Relaxed structures: Cd2SnSSe2

In Cd2SnSSe2, every Sn atom was replaced by Mg, Pt or Hg. Each began in the structure of Cd2SnSSe2, and the atoms and the lattice relaxed within its symmetry.

Cd2SnSSe2 (P-3m1), relaxed in LDA (GPAW):
{"group": "P-3m1", "cell": {"a": 3.961, "c": 9.663}, "sites": [["Cd", "2d", "1/3", "2/3", 0.8489], ["S", "1a", 0, 0, 0], ["Se", "2d", "1/3", "2/3", 0.3148], ["Sn", "1b", 0, 0, 0.5]]}

Cd2SnSSe2 (P-3m1), relaxed in r2SCAN+rVV10 (VASP):
{"group": "P-3m1", "cell": {"a": 4.032, "c": 9.859}, "sites": [["Cd", "2d", "1/3", "2/3", 0.8479], ["S", "1a", 0, 0, 0], ["Se", "2d", "1/3", "2/3", 0.3162], ["Sn", "1b", 0, 0, 0.5]]}

Cd2SnSSe2 (P-3m1), relaxed in AM05 (SIESTA):
{"group": "P-3m1", "cell": {"a": 4.039, "c": 9.81}, "sites": [["Cd", "2d", "1/3", "2/3", 0.8497], ["S", "1a", 0, 0, 0], ["Se", "2d", "1/3", "2/3", 0.3131], ["Sn", "1b", 0, 0, 0.5]]}

Cd2MgSSe2 (P-3m1), relaxed in r2SCAN (VASP):
{"group": "P-3m1", "cell": {"a": 3.921, "c": 9.596}, "sites": [["Cd", "2d", "1/3", "2/3", 0.8376], ["Mg", "1b", 0, 0, 0.5], ["S", "1a", 0, 0, 0], ["Se", "2d", "1/3", "2/3", 0.3387]]}

Cd2MgSSe2 (P-3m1), relaxed in LDA (GPAW):
{"group": "P-3m1", "cell": {"a": 3.845, "c": 9.388}, "sites": [["Cd", "2d", "1/3", "2/3", 0.8387], ["Mg", "1b", 0, 0, 0.5], ["S", "1a", 0, 0, 0], ["Se", "2d", "1/3", "2/3", 0.3361]]}

Cd2PtSSe2 (P-3m1), relaxed in PBEsol (VASP):
{"group": "P-3m1", "cell": {"a": 3.798, "c": 9.649}, "sites": [["Cd", "2d", "1/3", "2/3", 0.8398], ["Pt", "1b", 0, 0, 0.5], ["S", "1a", 0, 0, 0], ["Se", "2d", "1/3", "2/3", 0.3613]]}

Cd2PtSSe2 (P-3m1), relaxed in LDA (GPAW):
{"group": "P-3m1", "cell": {"a": 3.757, "c": 9.51}, "sites": [["Cd", "2d", "1/3", "2/3", 0.8404], ["Pt", "1b", 0, 0, 0.5], ["S", "1a", 0, 0, 0], ["Se", "2d", "1/3", "2/3", 0.3589]]}

Cd2HgSSe2 (P-3m1), unstable to distortion according to a learned potential, relaxed in PBEsol (VASP):
{"group": "P-3m1", "cell": {"a": 3.933, "c": 9.729}, "sites": [["Cd", "2d", "1/3", "2/3", 0.8437], ["Hg", "1b", 0, 0, 0.5], ["S", "1a", 0, 0, 0], ["Se", "2d", "1/3", "2/3", 0.3255]]}

Cd2HgSSe2 (P-3m1), unstable to distortion according to a learned potential, relaxed in LDA (GPAW):
{"group": "P-3m1", "cell": {"a": 3.884, "c": 9.599}, "sites": [["Cd", "2d", "1/3", "2/3", 0.844], ["Hg", "1b", 0, 0, 0.5], ["S", "1a", 0, 0, 0], ["Se", "2d", "1/3", "2/3", 0.3246]]}

Cd2HgSSe2 (P-3m1), unstable to distortion according to a learned potential, relaxed in r2SCAN+rVV10 (VASP):
{"group": "P-3m1", "cell": {"a": 3.96, "c": 9.775}, "sites": [["Cd", "2d", "1/3", "2/3", 0.8432], ["Hg", "1b", 0, 0, 0.5], ["S", "1a", 0, 0, 0], ["Se", "2d", "1/3", "2/3", 0.3251]]}

Cd2HgSSe2 (P-3m1), unstable to distortion according to a learned potential, relaxed in AM05 (SIESTA):
{"group": "P-3m1", "cell": {"a": 3.939, "c": 9.746}, "sites": [["Cd", "2d", "1/3", "2/3", 0.8444], ["Hg", "1b", 0, 0, 0.5], ["S", "1a", 0, 0, 0], ["Se", "2d", "1/3", "2/3", 0.3261]]}
